Relaxed structures: In6GaN7

One point defect at a time was put into In6GaN7: Ga interstitial; In interstitial; O interstitial. The perfect cell has 28 atoms. Its lattice was held, and the atoms relaxed.

In6GaN7 (Imm2), relaxed in r2SCAN:
{"group": "Imm2", "cell": {"a": 3.477, "b": 24.451, "c": 4.923}, "sites": [["Ga", "2a", 0, 0, 0.9926], ["In", "4d", 0, 0.1394, 0.0004], ["In", "4d", 0, 0.2861, 0.0015], ["In", "4d", 0, 0.4326, 0.9978], ["N", "2b", 0, 0.5, 0.707], ["N", "4d", 0, 0.0649, 0.7601], ["N", "4d", 0, 0.2129, 0.7578], ["N", "4d", 0, 0.3591, 0.7575]]}

In6GaN7 (Imm2), relaxed in PBEsol:
{"group": "Imm2", "cell": {"a": 3.47, "b": 24.393, "c": 4.913}, "sites": [["Ga", "2a", 0, 0, 0.9934], ["In", "4d", 0, 0.1394, 0.0003], ["In", "4d", 0, 0.2861, 0.0013], ["In", "4d", 0, 0.4326, 0.998], ["N", "2b", 0, 0.5, 0.7074], ["N", "4d", 0, 0.065, 0.76], ["N", "4d", 0, 0.2129, 0.7576], ["N", "4d", 0, 0.3591, 0.7574]]}

In6GaN7 (Imm2), relaxed in r2SCAN+D3(BJ)-ATM:
{"group": "Imm2", "cell": {"a": 3.469, "b": 24.399, "c": 4.912}, "sites": [["Ga", "2b", 0, 0.5, 0.0071], ["In", "4d", 0, 0.0674, 0.0022], ["In", "4d", 0, 0.2139, 0.9986], ["In", "4d", 0, 0.3606, 0.9997], ["N", "2a", 0, 0, 0.2932], ["N", "4d", 0, 0.1409, 0.2424], ["N", "4d", 0, 0.2872, 0.2421], ["N", "4d", 0, 0.4351, 0.2398]]}

A neutral Ga interstitial in In6GaN7 (Imm2), 28-atom cell, relaxed in r2SCAN:
29
Lattice="3.4771 0 -4.9232 3.4771 0 4.9232 -1.7386 -12.2256 -2.4616" pbc="T T T"
Ga 1.736 -12.179 -7.316
N 1.733 -10.675 -6.092
In 3.47 -10.503 -4.825
N 3.478 -5.213 -3.808
N 3.476 -1.581 -3.79
N 3.476 -8.748 -3.632
N 0.041 -12.135 -3.334
N 3.435 -12.124 -3.342
In 1.841 -5.483 -2.46
In 5.114 -5.492 -2.457
In 1.756 -8.864 -2.376
In 5.2 -8.888 -2.378
In 1.85 -1.383 -2.397
In 5.104 -1.38 -2.4
Ga 1.74 -12.167 -2.278
N 1.433 -3.434 -1.719
N 5.519 -3.435 -1.72
N 5.173 -7.134 -1.154
N 1.745 -10.604 -1.137
N 1.782 -7.113 -1.15
In 3.479 -3.477 -0.722
In 0 -7.052 -0.007
In 0 -3.403 -0.024
In 3.484 -10.513 0.112
In 3.478 -7.06 0.115
N 3.479 -8.792 1.341
N 3.477 -5.376 1.418
N 3.478 -1.397 1.467
Ga 3.475 -3.398 1.819

A neutral Ga interstitial in In6GaN7 (Imm2), 28-atom cell, relaxed in PBEsol:
29
Lattice="3.4696 0 -4.9134 3.4696 0 4.9134 -1.7348 -12.1966 -2.4567" pbc="T T T"
Ga 1.733 -12.148 -7.305
N 1.73 -10.646 -6.08
In 3.463 -10.479 -4.818
N 3.47 -5.204 -3.788
N 3.468 -1.577 -3.78
N 3.468 -8.729 -3.625
N 0.038 -12.101 -3.329
N 3.431 -12.092 -3.336
In 1.829 -5.472 -2.458
In 5.111 -5.479 -2.457
In 5.191 -8.867 -2.378
In 1.75 -8.848 -2.374
In 1.851 -1.384 -2.385
In 5.088 -1.381 -2.387
Ga 1.736 -12.145 -2.281
N 1.426 -3.434 -1.699
N 5.511 -3.436 -1.699
N 1.772 -7.098 -1.152
N 5.168 -7.115 -1.156
N 1.74 -10.585 -1.136
In 3.47 -3.448 -0.713
In -0.001 -7.036 -0.001
In -0.001 -3.399 -0.01
In 3.477 -10.487 0.108
In 3.471 -7.042 0.101
N 3.472 -8.766 1.332
N 3.47 -5.339 1.378
N 3.47 -1.408 1.46
Ga 3.468 -3.385 1.832

A neutral Ga interstitial in In6GaN7 (Imm2), 28-atom cell, relaxed in r2SCAN+D3(BJ)-ATM:
29
Lattice="3.4687 0 -4.9118 3.4687 0 4.9118 -1.7343 -12.1995 -2.4559" pbc="T T T"
Ga 1.732 -12.153 -7.302
N 1.729 -10.655 -6.077
In 3.462 -10.479 -4.815
N 3.47 -5.201 -3.802
N 3.467 -1.578 -3.784
N 3.468 -8.728 -3.623
N 0.041 -12.108 -3.327
N 3.428 -12.096 -3.334
In 1.84 -5.471 -2.452
In 5.187 -8.871 -2.371
In 1.752 -8.846 -2.369
In 5.098 -5.48 -2.448
In 1.847 -1.379 -2.393
In 5.09 -1.375 -2.395
Ga 1.736 -12.141 -2.275
N 1.431 -3.424 -1.715
N 5.503 -3.426 -1.715
N 1.741 -10.582 -1.134
N 1.779 -7.099 -1.146
N 5.159 -7.121 -1.149
In 3.469 -3.474 -0.72
In 0 -7.037 -0.007
In 0 -3.395 -0.025
In 3.476 -10.49 0.112
In 3.469 -7.044 0.118
N 3.471 -8.774 1.339
N 3.468 -5.367 1.42
N 3.469 -1.393 1.461
Ga 3.466 -3.391 1.811

A neutral In interstitial in In6GaN7 (Imm2), 28-atom cell, relaxed in r2SCAN:
29
Lattice="3.4771 0 -4.9232 3.4771 0 4.9232 -1.7386 -12.2256 -2.4616" pbc="T T T"
Ga 1.747 -12.177 -7.305
N 1.742 -10.69 -6.07
In 3.485 -10.462 -4.827
N 3.479 -5.202 -3.825
N 3.487 -1.576 -3.769
N 3.488 -8.722 -3.62
N 0.045 -12.12 -3.325
N 3.445 -12.065 -3.329
In 5.203 -8.916 -2.367
In 1.754 -8.827 -2.393
In 5.079 -5.554 -2.401
In 1.853 -5.517 -2.438
In 1.842 -1.35 -2.397
In 5.123 -1.314 -2.385
Ga 1.741 -12.075 -2.283
N 1.462 -3.396 -1.713
N 5.487 -3.374 -1.692
N 1.746 -10.522 -1.139
N 5.16 -7.207 -1.105
N 1.79 -7.134 -1.119
In 3.479 -3.647 -0.948
In 0.003 -7.041 -0.015
In 0.01 -3.385 -0.045
In 3.476 -10.527 0.101
In 3.465 -7.122 0.144
N 3.471 -8.856 1.359
N 3.483 -1.201 1.496
N 3.457 -5.615 1.579
In 3.447 -3.406 1.586

A neutral In interstitial in In6GaN7 (Imm2), 28-atom cell, relaxed in PBEsol:
29
Lattice="3.4696 0 -4.9134 3.4696 0 4.9134 -1.7348 -12.1966 -2.4567" pbc="T T T"
Ga 1.741 -12.151 -7.285
N 1.738 -10.664 -6.05
In 3.474 -7.023 -4.905
In 3.475 -10.443 -4.807
N 3.477 -5.187 -3.782
N 3.477 -1.583 -3.757
N 3.48 -8.705 -3.602
N 0.043 -12.092 -3.306
N 3.434 -12.041 -3.308
In 5.196 -8.897 -2.36
In 1.745 -8.808 -2.385
In 1.827 -5.509 -2.449
In 5.102 -5.546 -2.415
In 1.843 -1.35 -2.376
In 5.102 -1.318 -2.362
Ga 1.734 -12.048 -2.27
N 1.443 -3.415 -1.714
N 5.491 -3.406 -1.694
N 1.738 -10.495 -1.127
N 5.166 -7.178 -1.112
N 1.773 -7.106 -1.123
In 3.469 -3.567 -0.974
In 0.011 -3.39 -0.037
In 3.468 -10.509 0.105
In 3.461 -7.125 0.115
N 3.464 -8.832 1.353
N 3.456 -5.575 1.493
N 3.471 -1.19 1.522
In 3.442 -3.38 1.561

A neutral In interstitial in In6GaN7 (Imm2), 28-atom cell, relaxed in r2SCAN+D3(BJ)-ATM:
29
Lattice="3.4687 0 -4.9118 3.4687 0 4.9118 -1.7343 -12.1995 -2.4559" pbc="T T T"
Ga 1.744 -12.152 -7.291
N 1.739 -10.67 -6.055
In 3.478 -10.438 -4.816
N 3.47 -5.19 -3.821
N 3.479 -1.573 -3.762
N 3.481 -8.701 -3.612
N 0.045 -12.094 -3.318
N 3.438 -12.036 -3.32
In 5.19 -8.9 -2.361
In 1.75 -8.808 -2.389
In 1.851 -5.505 -2.432
In 5.061 -5.543 -2.391
In 1.84 -1.348 -2.392
In 5.109 -1.309 -2.378
Ga 1.737 -12.049 -2.28
N 1.459 -3.387 -1.709
N 5.473 -3.363 -1.685
N 1.742 -10.499 -1.137
N 5.146 -7.196 -1.101
N 1.787 -7.12 -1.118
In 3.47 -3.646 -0.944
In 0.004 -7.025 -0.018
In 0.011 -3.377 -0.045
In 3.468 -10.505 0.1
In 3.455 -7.104 0.146
N 3.462 -8.838 1.356
N 3.475 -1.198 1.491
N 3.446 -5.604 1.582
In 3.436 -3.399 1.583

A neutral O interstitial in In6GaN7 (Imm2), 28-atom cell, relaxed in r2SCAN:
29
Lattice="3.4771 0 -4.9232 3.4771 0 4.9232 -1.7386 -12.2256 -2.4616" pbc="T T T"
N 1.788 -10.606 -6.128
In 3.512 -10.595 -4.818
Ga 3.482 0 -4.753
N 3.521 -8.777 -3.674
N 3.518 -5.213 -3.681
N 3.528 -1.62 -3.667
In 1.746 -1.772 -2.456
In 1.766 -8.803 -2.442
In 1.771 -5.257 -2.439
In 5.251 -1.631 -2.356
N 1.227 0.001 -1.31
N 1.736 -10.589 -1.248
N 1.77 -7.027 -1.227
N 5.256 -7.013 -1.22
N 1.767 -3.491 -1.219
N 5.26 -3.449 -1.212
O 2.748 -0.002 -1.236
N 5.359 0 -0.915
In 3.483 -10.453 0.006
In 0.04 -7.001 0.04
In 3.51 -6.969 0.023
In 3.505 -3.422 0.02
In 0.044 -3.416 0.05
Ga 3.81 0 0.265
N 3.505 -8.734 1.243
N 3.509 -5.199 1.235
N 3.476 -1.637 1.214
In 1.782 -8.809 2.512
In 1.779 -5.224 2.501

A neutral O interstitial in In6GaN7 (Imm2), 28-atom cell, relaxed in PBEsol:
29
Lattice="3.4696 0 -4.9134 3.4696 0 4.9134 -1.7348 -12.1966 -2.4567" pbc="T T T"
N 1.784 -10.578 -6.117
In 3.498 -10.568 -4.804
Ga 3.494 0 -4.751
O 1.036 -12.195 -3.697
N 3.51 -8.754 -3.663
N 3.507 -5.202 -3.673
N 3.518 -1.619 -3.66
In 1.734 -1.78 -2.459
In 1.757 -8.781 -2.437
In 1.763 -5.247 -2.435
In 5.232 -1.629 -2.347
N 1.268 0 -1.311
N 1.724 -10.559 -1.243
N 1.761 -7.011 -1.223
N 5.241 -6.995 -1.216
N 1.759 -3.488 -1.216
N 5.245 -3.443 -1.206
N 5.361 0 -0.915
In 3.47 -10.417 -0.003
In 0.036 -6.984 0.041
In 3.497 -6.95 0.022
In 3.491 -3.416 0.019
In 0.04 -3.411 0.051
Ga 3.815 0 0.275
N 3.494 -8.709 1.241
N 3.496 -5.186 1.234
N 3.458 -1.638 1.214
In 1.775 -8.786 2.508
In 1.771 -5.212 2.498

A neutral O interstitial in In6GaN7 (Imm2), 28-atom cell, relaxed in r2SCAN+D3(BJ)-ATM:
29
Lattice="3.4687 0 -4.9118 3.4687 0 4.9118 -1.7343 -12.1995 -2.4559" pbc="T T T"
N 1.785 -10.582 -6.113
In 3.503 -10.573 -4.805
Ga 3.476 0 -4.739
N 3.513 -8.758 -3.665
N 3.51 -5.202 -3.673
N 3.52 -1.617 -3.658
In 1.741 -1.769 -2.451
In 1.761 -8.785 -2.436
In 1.766 -5.246 -2.434
In 5.238 -1.626 -2.349
N 1.225 0 -1.308
N 1.73 -10.566 -1.246
N 1.765 -7.012 -1.224
N 5.244 -6.998 -1.217
N 1.762 -3.485 -1.217
N 5.248 -3.441 -1.209
O 2.745 -0.001 -1.239
N 5.349 0 -0.911
In 3.474 -10.43 0.005
In 0.04 -6.986 0.041
In 3.501 -6.953 0.022
In 3.495 -3.414 0.02
In 0.044 -3.409 0.051
Ga 3.801 0 0.264
N 3.496 -8.715 1.239
N 3.5 -5.187 1.232
N 3.465 -1.633 1.211
In 1.778 -8.791 2.507
In 1.775 -5.213 2.496
